Relaxed structures: MnFeAu4Pd3

The Fe and Mn atoms of MnFeAu4Pd3 were arranged in different patterns on the sites that they share. All patterns used one cell of 18 atoms with 4 of these sites, and the atoms and the lattice relaxed.

MnFeAu4Pd3 (P1), spin-polarized, relaxed in r2SCAN:
18
Lattice="-4.4837 1.9852 0.056 4.4863 5.9614 -0.0578 -1.8546 -1.9854 -7.9622" pbc="T T T"
Au -3.651 0 -7.077
Au 0.834 1.988 -7.134
Mn -0.93 0.001 -6.134
Mn -0.929 3.974 -6.135
Au -2.684 1.987 -5.292
Au 1.801 3.976 -5.349
Pd -0.031 1.987 -4.433
Pd -0.03 5.96 -4.434
Pd -1.767 0 -3.474
Pd -1.766 3.974 -3.475
Au 0.868 3.974 -2.657
Au -3.617 1.986 -2.6
Fe -0.925 1.987 -1.849
Fe -0.923 5.961 -1.85
Au 1.754 5.96 -0.905
Au -2.731 3.972 -0.848
Pd 4.441 5.961 -0.091
Pd -0.044 3.973 -0.034

MnFeAu4Pd3 (P1), spin-polarized, relaxed in PBEsol:
18
Lattice="-4.4259 1.9612 0.0549 4.4276 5.8877 -0.0604 -1.8298 -1.957 -7.8838" pbc="T T T"
Au 0.829 1.967 -7.059
Au -3.598 0.004 -7.002
Mn -0.922 0.004 -6.081
Mn -0.921 3.928 -6.083
Au 1.767 3.929 -5.303
Au -2.66 1.966 -5.245
Pd -0.043 1.965 -4.394
Pd -0.042 5.889 -4.396
Pd -1.754 0.003 -3.453
Pd -1.753 3.927 -3.456
Au -3.577 1.963 -2.572
Au 0.85 3.926 -2.63
Fe -0.91 1.964 -1.823
Fe -0.909 5.889 -1.826
Au 1.748 5.888 -0.902
Au -2.679 3.924 -0.845
Pd 4.402 5.887 -0.083
Pd -0.024 3.924 -0.025

MnFeAu4Pd3 (P-1), P-1 order with 100% unlike pairs, spin-polarized, relaxed in PBEsol:
{"group": "P-1", "cell": {"a": 4.84, "b": 7.363, "c": 8.334, "alpha": 71.79, "beta": 84.46, "gamma": 76.9}, "sites": [["Au", "2i", 0.0563, 0.8875, 0.3891], ["Au", "2i", 0.1602, 0.6656, 0.1676], ["Au", "2i", 0.3367, 0.8365, 0.831], ["Au", "2i", 0.447, 0.6112, 0.609], ["Fe", "2i", 0.391, 0.2197, 0.7318], ["Mn", "2i", 0.1101, 0.28, 0.2706], ["Pd", "1f", 0.5, 0, 0.5], ["Pd", "1g", 0, 0.5, 0.5], ["Pd", "2i", 0.2289, 0.0556, 0.0565], ["Pd", "2i", 0.2764, 0.443, 0.9407]]}

MnFeAu4Pd3 (P-1), P-1 order with 67% unlike pairs, spin-polarized, relaxed in r2SCAN:
{"group": "P-1", "cell": {"a": 4.906, "b": 7.446, "c": 8.435, "alpha": 71.61, "beta": 84.31, "gamma": 76.8}, "sites": [["Au", "2i", 0.0872, 0.0868, 0.8338], ["Au", "2i", 0.1954, 0.8602, 0.6103], ["Au", "2i", 0.3043, 0.636, 0.3912], ["Au", "2i", 0.4096, 0.4149, 0.1697], ["Fe", "2i", 0.1412, 0.4689, 0.7336], ["Mn", "2i", 0.3598, 0.0295, 0.2702], ["Pd", "2i", 0.0284, 0.6909, 0.942], ["Pd", "2i", 0.2466, 0.2515, 0.5023], ["Pd", "2i", 0.4801, 0.8024, 0.0593]]}

MnFeAu4Pd3 (P-1), P-1 order with 67% unlike pairs, spin-polarized, relaxed in PBEsol:
{"group": "P-1", "cell": {"a": 4.84, "b": 7.362, "c": 8.337, "alpha": 71.79, "beta": 84.46, "gamma": 76.91}, "sites": [["Au", "2i", 0.0873, 0.0863, 0.833], ["Au", "2i", 0.195, 0.8603, 0.6105], ["Au", "2i", 0.3045, 0.6368, 0.3906], ["Au", "2i", 0.4112, 0.4152, 0.1696], ["Fe", "2i", 0.1402, 0.4694, 0.7319], ["Mn", "2i", 0.3601, 0.0297, 0.2706], ["Pd", "2i", 0.0262, 0.6913, 0.9425], ["Pd", "2i", 0.2478, 0.2511, 0.5017], ["Pd", "2i", 0.4788, 0.804, 0.0585]]}
